Relaxed structures: Sc2YN3

One point defect at a time was put into Sc2YN3: Y vacancy; Sc-on-Y antisite. The perfect cell has 24 atoms. Its lattice was held, and the atoms relaxed.

A neutral Y vacancy in Sc2YN3 (P-3m1), 24-atom cell, relaxed in PBEsol (VASP):
{"group": "P-3m1", "cell": {"a": 6.512, "c": 7.974}, "sites": [["N", "1b", 0, 0, 0.5], ["N", "2d", "1/3", "2/3", 0.8229], ["N", "3f", 0, 0.5, 0.5], ["N", "6i", 0.1744, 0.3488, 0.1937], ["Sc", "2d", "1/3", "2/3", 0.3454], ["Sc", "6i", 0.1628, 0.3256, 0.6664], ["Y", "3e", 0, 0.5, 0]]}

A neutral Sc-on-Y antisite in Sc2YN3 (P-3m1), 24-atom cell, relaxed in PBEsol (VASP):
{"group": "P-3m1", "cell": {"a": 6.512, "c": 7.974}, "sites": [["N", "1b", 0, 0, 0.5], ["N", "2d", "1/3", "2/3", 0.8202], ["N", "3f", 0, 0.5, 0.5], ["N", "6i", 0.1626, 0.3253, 0.1756], ["Sc", "1a", 0, 0, 0], ["Sc", "2d", "1/3", "2/3", 0.3417], ["Sc", "6i", 0.1654, 0.3309, 0.6623], ["Y", "3e", 0, 0.5, 0]]}
